Relaxed structures: C4H9Cl2F3O3PSSb

In C4H9Cl2F3O3PSSb, every S atom was replaced by Se or Te. Each began in the structure of C4H9Cl2F3O3PSSb, and the atoms and the lattice relaxed within its symmetry.

C4H9Cl2F3O3PSSb (P21/c), relaxed in rVV10 (doubtful: two programs disagree under rVV10):
{"group": "P2_1/c", "cell": {"a": 10.707, "b": 10.87, "c": 12.082, "beta": 114.77}, "sites": [["C", "4e", 0.0894, 0.1199, 0.2418], ["C", "4e", 0.1859, 0.0035, 0.6539], ["C", "4e", 0.2458, 0.6123, 0.8119], ["C", "4e", 0.3797, 0.122, 0.4145], ["Cl", "4e", 0.0937, 0.147, 0.9594], ["Cl", "4e", 0.2711, 0.6429, 0.537], ["F", "4e", 0.0856, 0.0669, 0.6697], ["F", "4e", 0.1569, 0.0032, 0.5328], ["F", "4e", 0.1855, 0.6139, 0.1902], ["H", "4e", 0.0082, 0.0683, 0.1692], ["H", "4e", 0.0715, 0.1208, 0.3247], ["H", "4e", 0.0907, 0.2146, 0.2115], ["H", "4e", 0.1659, 0.6578, 0.7332], ["H", "4e", 0.2211, 0.6198, 0.8912], ["H", "4e", 0.3448, 0.6569, 0.8322], ["H", "4e", 0.3579, 0.0933, 0.4917], ["H", "4e", 0.3712, 0.222, 0.4045], ["H", "4e", 0.4837, 0.094, 0.4296], ["O", "4e", 0.3372, 0.2032, 0.6918], ["O", "4e", 0.3762, 0.0689, 0.8701], ["O", "4e", 0.4534, 0.0026, 0.7126], ["P", "4e", 0.2552, 0.0494, 0.2762], ["S", "4e", 0.3566, 0.0782, 0.7428], ["Sb", "4e", 0.326, 0.073, 0.0909]]}

C4H9Cl2F3O3PSeSb (P21/c), relaxed in rVV10 (doubtful: two programs disagree under rVV10):
{"group": "P2_1/c", "cell": {"a": 11.067, "b": 11.037, "c": 12.136, "beta": 114.84}, "sites": [["C", "4e", 0.0921, 0.1198, 0.2438], ["C", "4e", 0.1803, 0.503, 0.1556], ["C", "4e", 0.2365, 0.6135, 0.8066], ["C", "4e", 0.3736, 0.1123, 0.4126], ["Cl", "4e", 0.0873, 0.1434, 0.9578], ["Cl", "4e", 0.2669, 0.6424, 0.5349], ["F", "4e", 0.0851, 0.0633, 0.6691], ["F", "4e", 0.1545, 0.5088, 0.0364], ["F", "4e", 0.1828, 0.6151, 0.1991], ["H", "4e", 0.0104, 0.0716, 0.1717], ["H", "4e", 0.0772, 0.1221, 0.3276], ["H", "4e", 0.0956, 0.213, 0.2142], ["H", "4e", 0.1588, 0.6565, 0.727], ["H", "4e", 0.2117, 0.6215, 0.8848], ["H", "4e", 0.3318, 0.6587, 0.8271], ["H", "4e", 0.352, 0.0846, 0.4893], ["H", "4e", 0.3705, 0.2112, 0.4059], ["H", "4e", 0.4726, 0.0807, 0.4262], ["O", "4e", 0.3461, 0.2143, 0.6799], ["O", "4e", 0.3828, 0.0875, 0.8932], ["O", "4e", 0.4707, 0.5098, 0.2259], ["P", "4e", 0.2496, 0.0458, 0.2737], ["Sb", "4e", 0.317, 0.0728, 0.0881], ["Se", "4e", 0.3634, 0.0817, 0.7504]]}

C4H9Cl2F3O3PSeSb (P21/c), relaxed in r2SCAN+D3(BJ)-ATM:
{"group": "P2_1/c", "cell": {"a": 10.919, "b": 11.157, "c": 12.221, "beta": 114.7}, "sites": [["C", "4e", 0.0946, 0.1204, 0.2401], ["C", "4e", 0.1795, 0.5024, 0.1543], ["C", "4e", 0.2412, 0.6056, 0.8059], ["C", "4e", 0.3747, 0.1173, 0.4105], ["Cl", "4e", 0.1011, 0.1396, 0.9626], ["Cl", "4e", 0.2744, 0.6343, 0.5427], ["F", "4e", 0.0833, 0.0583, 0.6698], ["F", "4e", 0.1532, 0.5037, 0.0375], ["F", "4e", 0.1837, 0.6138, 0.193], ["H", "4e", 0.0143, 0.0718, 0.1687], ["H", "4e", 0.0776, 0.1216, 0.3219], ["H", "4e", 0.0975, 0.2121, 0.2111], ["H", "4e", 0.1632, 0.6482, 0.7278], ["H", "4e", 0.2157, 0.6126, 0.883], ["H", "4e", 0.337, 0.6503, 0.8264], ["H", "4e", 0.3509, 0.0887, 0.4848], ["H", "4e", 0.3687, 0.2145, 0.4033], ["H", "4e", 0.476, 0.0886, 0.4268], ["O", "4e", 0.3311, 0.215, 0.687], ["O", "4e", 0.3822, 0.0758, 0.887], ["O", "4e", 0.4663, 0.0039, 0.7154], ["P", "4e", 0.2546, 0.0502, 0.2731], ["Sb", "4e", 0.3276, 0.0738, 0.0951], ["Se", "4e", 0.358, 0.0819, 0.7472]]}

C4H9Cl2F3O3PSeSb (P21/c), relaxed in HSE06+D3(BJ):
{"group": "P2_1/c", "cell": {"a": 11.108, "b": 11.152, "c": 12.17, "beta": 115.6}, "sites": [["C", "4e", 0.0996, 0.1263, 0.2359], ["C", "4e", 0.1895, 0.5235, 0.1595], ["C", "4e", 0.2448, 0.5996, 0.801], ["C", "4e", 0.3788, 0.1218, 0.4072], ["Cl", "4e", 0.0985, 0.1388, 0.9548], ["Cl", "4e", 0.2745, 0.628, 0.538], ["F", "4e", 0.0886, 0.0351, 0.6643], ["F", "4e", 0.1659, 0.5398, 0.0443], ["F", "4e", 0.2038, 0.628, 0.2137], ["H", "4e", 0.0195, 0.0789, 0.1623], ["H", "4e", 0.0833, 0.1252, 0.318], ["H", "4e", 0.1024, 0.2188, 0.2087], ["H", "4e", 0.1674, 0.6421, 0.7216], ["H", "4e", 0.2208, 0.6076, 0.8785], ["H", "4e", 0.3398, 0.6435, 0.8219], ["H", "4e", 0.3525, 0.0999, 0.4813], ["H", "4e", 0.3799, 0.2187, 0.3981], ["H", "4e", 0.4769, 0.0861, 0.4261], ["O", "4e", 0.3197, 0.2005, 0.6703], ["O", "4e", 0.3816, 0.0818, 0.8841], ["O", "4e", 0.469, 0.5014, 0.2212], ["P", "4e", 0.257, 0.0562, 0.2687], ["Sb", "4e", 0.3243, 0.0794, 0.0889], ["Se", "4e", 0.3566, 0.0747, 0.7438]]}

C4H9Cl2F3O3PTeSb (P21/c), relaxed in rVV10 (doubtful: two programs disagree under rVV10):
{"group": "P2_1/c", "cell": {"a": 11.454, "b": 10.387, "c": 11.962, "beta": 117.57}, "sites": [["C", "4e", 0.0599, 0.11, 0.2481], ["C", "4e", 0.2237, 0.6231, 0.8412], ["C", "4e", 0.2804, 0.0032, 0.7584], ["C", "4e", 0.3407, 0.1258, 0.4471], ["Cl", "4e", 0.1099, 0.1742, 0.9816], ["Cl", "4e", 0.215, 0.643, 0.5539], ["F", "4e", 0.1838, 0.0758, 0.7643], ["F", "4e", 0.242, 0.5199, 0.1338], ["F", "4e", 0.2849, 0.6116, 0.3136], ["H", "4e", 0.0076, 0.5573, 0.337], ["H", "4e", 0.0297, 0.0986, 0.3223], ["H", "4e", 0.0594, 0.2121, 0.2252], ["H", "4e", 0.1501, 0.6739, 0.7584], ["H", "4e", 0.2017, 0.6329, 0.921], ["H", "4e", 0.3209, 0.6638, 0.8662], ["H", "4e", 0.3265, 0.0948, 0.5274], ["H", "4e", 0.3266, 0.2302, 0.4373], ["H", "4e", 0.4411, 0.1009, 0.4653], ["O", "4e", 0.3763, 0.2458, 0.7142], ["O", "4e", 0.4169, 0.0637, 0.0473], ["O", "4e", 0.4715, 0.5309, 0.7681], ["P", "4e", 0.2242, 0.0457, 0.3046], ["Sb", "4e", 0.315, 0.0813, 0.1438], ["Te", "4e", 0.4747, 0.111, 0.8501]]}

C4H9Cl2F3O3PTeSb (P21/c), relaxed in r2SCAN+D3(BJ)-ATM:
{"group": "P2_1/c", "cell": {"a": 11.58, "b": 10.195, "c": 11.998, "beta": 117.16}, "sites": [["C", "4e", 0.067, 0.105, 0.2507], ["C", "4e", 0.2315, 0.625, 0.844], ["C", "4e", 0.2965, 0.0088, 0.7694], ["C", "4e", 0.3417, 0.1266, 0.4465], ["Cl", "4e", 0.1251, 0.1862, 0.9947], ["Cl", "4e", 0.2048, 0.6327, 0.552], ["F", "4e", 0.2038, 0.0826, 0.7763], ["F", "4e", 0.2587, 0.5152, 0.1475], ["F", "4e", 0.3008, 0.6056, 0.3243], ["H", "4e", 0.0037, 0.0517, 0.1657], ["H", "4e", 0.0358, 0.0891, 0.3228], ["H", "4e", 0.0631, 0.209, 0.2293], ["H", "4e", 0.1594, 0.6779, 0.7637], ["H", "4e", 0.2112, 0.6346, 0.924], ["H", "4e", 0.3268, 0.6652, 0.8673], ["H", "4e", 0.327, 0.0961, 0.5259], ["H", "4e", 0.3287, 0.2323, 0.4366], ["H", "4e", 0.44, 0.1009, 0.4645], ["O", "4e", 0.3883, 0.2485, 0.2227], ["O", "4e", 0.4162, 0.0595, 0.0533], ["O", "4e", 0.4632, 0.5411, 0.7636], ["P", "4e", 0.2294, 0.0452, 0.3064], ["Sb", "4e", 0.3177, 0.0805, 0.1478], ["Te", "4e", 0.4851, 0.116, 0.8536]]}

C4H9Cl2F3O3PTeSb (P21/c), relaxed in HSE06+D3(BJ):
{"group": "P2_1/c", "cell": {"a": 11.495, "b": 10.177, "c": 12.006, "beta": 117.51}, "sites": [["C", "4e", 0.0671, 0.1048, 0.2515], ["C", "4e", 0.2324, 0.6263, 0.8429], ["C", "4e", 0.2946, 0.0097, 0.7672], ["C", "4e", 0.3443, 0.1248, 0.4471], ["Cl", "4e", 0.125, 0.1855, 0.995], ["Cl", "4e", 0.2052, 0.6318, 0.5519], ["F", "4e", 0.2018, 0.0838, 0.7732], ["F", "4e", 0.2569, 0.5144, 0.1461], ["F", "4e", 0.2984, 0.604, 0.3219], ["H", "4e", 0.0021, 0.0521, 0.1663], ["H", "4e", 0.0365, 0.0892, 0.324], ["H", "4e", 0.0639, 0.209, 0.2305], ["H", "4e", 0.1594, 0.6785, 0.7617], ["H", "4e", 0.2119, 0.637, 0.9225], ["H", "4e", 0.3286, 0.6664, 0.8662], ["H", "4e", 0.3307, 0.0927, 0.5265], ["H", "4e", 0.3307, 0.2306, 0.4383], ["H", "4e", 0.4434, 0.1, 0.4645], ["O", "4e", 0.3894, 0.2468, 0.2252], ["O", "4e", 0.4173, 0.0595, 0.0555], ["O", "4e", 0.4635, 0.5421, 0.7634], ["P", "4e", 0.2305, 0.0442, 0.3064], ["Sb", "4e", 0.3179, 0.0804, 0.1484], ["Te", "4e", 0.4849, 0.1151, 0.8535]]}

C4H9Cl2F3O3PSeSb (P21/c), held on the lattice of C4H9Cl2F3O3PSSb, relaxed in r2SCAN+D3(BJ) (doubtful: two programs disagree under rVV10):
{"group": "P2_1/c", "cell": {"a": 10.59, "b": 10.938, "c": 12.099, "beta": 114.4}, "sites": [["C", "4e", 0.0874, 0.1215, 0.2422], ["C", "4e", 0.1718, 0.0022, 0.6502], ["C", "4e", 0.2392, 0.6097, 0.8115], ["C", "4e", 0.3736, 0.1189, 0.4141], ["Cl", "4e", 0.0939, 0.1408, 0.9635], ["Cl", "4e", 0.273, 0.6416, 0.5455], ["F", "4e", 0.0747, 0.0643, 0.6689], ["F", "4e", 0.1462, 0.0067, 0.5327], ["F", "4e", 0.1727, 0.613, 0.1835], ["H", "4e", 0.0043, 0.0707, 0.1722], ["H", "4e", 0.0707, 0.1272, 0.3249], ["H", "4e", 0.0907, 0.2135, 0.2095], ["H", "4e", 0.1591, 0.6544, 0.7338], ["H", "4e", 0.2138, 0.6164, 0.8899], ["H", "4e", 0.338, 0.6547, 0.8317], ["H", "4e", 0.3513, 0.0869, 0.4894], ["H", "4e", 0.3631, 0.2178, 0.4073], ["H", "4e", 0.4788, 0.0938, 0.4294], ["O", "4e", 0.3351, 0.2194, 0.692], ["O", "4e", 0.3807, 0.0702, 0.8875], ["O", "4e", 0.4656, 0.0018, 0.7116], ["P", "4e", 0.2516, 0.0488, 0.2763], ["Sb", "4e", 0.3261, 0.0716, 0.0962], ["Se", "4e", 0.3568, 0.0817, 0.7471]]}

C4H9Cl2F3O3PSeSb (P21/c), held on the lattice of C4H9Cl2F3O3PSSb, relaxed in rVV10 (doubtful: two programs disagree under rVV10):
{"group": "P2_1/c", "cell": {"a": 10.705, "b": 10.871, "c": 12.081, "beta": 114.78}, "sites": [["C", "4e", 0.0851, 0.1198, 0.244], ["C", "4e", 0.1718, 0.0069, 0.6496], ["C", "4e", 0.2366, 0.617, 0.8134], ["C", "4e", 0.3741, 0.1142, 0.4162], ["Cl", "4e", 0.0815, 0.1451, 0.96], ["Cl", "4e", 0.267, 0.6498, 0.5392], ["F", "4e", 0.0761, 0.0728, 0.6687], ["F", "4e", 0.146, 0.0113, 0.5301], ["F", "4e", 0.1705, 0.6102, 0.1835], ["H", "4e", 0.0007, 0.0691, 0.1737], ["H", "4e", 0.0702, 0.1274, 0.3281], ["H", "4e", 0.0887, 0.2125, 0.21], ["H", "4e", 0.1568, 0.6624, 0.7346], ["H", "4e", 0.2115, 0.6239, 0.8924], ["H", "4e", 0.3357, 0.6622, 0.8346], ["H", "4e", 0.3539, 0.0825, 0.4934], ["H", "4e", 0.3653, 0.2145, 0.41], ["H", "4e", 0.4779, 0.0875, 0.4295], ["O", "4e", 0.3552, 0.2218, 0.688], ["O", "4e", 0.3815, 0.0817, 0.8936], ["O", "4e", 0.4688, 0.5109, 0.2213], ["P", "4e", 0.2483, 0.0441, 0.2769], ["Sb", "4e", 0.3172, 0.07, 0.0904], ["Se", "4e", 0.3631, 0.084, 0.7506]]}

C4H9Cl2F3O3PSeSb (P21/c), held on the lattice of C4H9Cl2F3O3PSSb, relaxed in r2SCAN+D3(BJ)-ATM:
{"group": "P2_1/c", "cell": {"a": 10.616, "b": 10.986, "c": 12.126, "beta": 114.37}, "sites": [["C", "4e", 0.0879, 0.1214, 0.2417], ["C", "4e", 0.1727, 0.0025, 0.6506], ["C", "4e", 0.2389, 0.6087, 0.8107], ["C", "4e", 0.3733, 0.1188, 0.4135], ["Cl", "4e", 0.0952, 0.1403, 0.9635], ["Cl", "4e", 0.2732, 0.6402, 0.5453], ["F", "4e", 0.0755, 0.0638, 0.6693], ["F", "4e", 0.1469, 0.0072, 0.5333], ["F", "4e", 0.174, 0.6123, 0.1837], ["H", "4e", 0.0052, 0.0707, 0.1719], ["H", "4e", 0.071, 0.1271, 0.3241], ["H", "4e", 0.0911, 0.213, 0.2089], ["H", "4e", 0.1591, 0.653, 0.7332], ["H", "4e", 0.2137, 0.6153, 0.889], ["H", "4e", 0.3374, 0.6536, 0.8308], ["H", "4e", 0.3514, 0.0866, 0.4888], ["H", "4e", 0.3626, 0.2172, 0.4069], ["H", "4e", 0.4782, 0.0941, 0.4287], ["O", "4e", 0.3346, 0.2194, 0.6922], ["O", "4e", 0.3809, 0.0706, 0.8875], ["O", "4e", 0.466, 0.0032, 0.7121], ["P", "4e", 0.2517, 0.0492, 0.2758], ["Sb", "4e", 0.3267, 0.0718, 0.0964], ["Se", "4e", 0.3571, 0.0823, 0.7474]]}

C4H9Cl2F3O3PSeSb (P21/c), held on the lattice of C4H9Cl2F3O3PSSb, relaxed in HSE06+D3(BJ):
{"group": "P2_1/c", "cell": {"a": 10.689, "b": 10.98, "c": 12.09, "beta": 114.44}, "sites": [["C", "4e", 0.0907, 0.1209, 0.2404], ["C", "4e", 0.176, 0.0016, 0.6519], ["C", "4e", 0.2411, 0.6087, 0.8089], ["C", "4e", 0.375, 0.1181, 0.4117], ["Cl", "4e", 0.0961, 0.1402, 0.9625], ["Cl", "4e", 0.2711, 0.6386, 0.5421], ["F", "4e", 0.0796, 0.0629, 0.6694], ["F", "4e", 0.1507, 0.0041, 0.5351], ["F", "4e", 0.1782, 0.6119, 0.1871], ["H", "4e", 0.0087, 0.0698, 0.1705], ["H", "4e", 0.0738, 0.1267, 0.323], ["H", "4e", 0.0933, 0.2123, 0.2071], ["H", "4e", 0.1617, 0.6529, 0.7309], ["H", "4e", 0.216, 0.6158, 0.8873], ["H", "4e", 0.339, 0.6533, 0.8289], ["H", "4e", 0.3541, 0.086, 0.4876], ["H", "4e", 0.3651, 0.2165, 0.4054], ["H", "4e", 0.4786, 0.0928, 0.4255], ["O", "4e", 0.3354, 0.2176, 0.6894], ["O", "4e", 0.3805, 0.0746, 0.8867], ["O", "4e", 0.4656, 0.0024, 0.7142], ["P", "4e", 0.2532, 0.0491, 0.2742], ["Sb", "4e", 0.3252, 0.0722, 0.0937], ["Se", "4e", 0.3573, 0.0823, 0.7468]]}
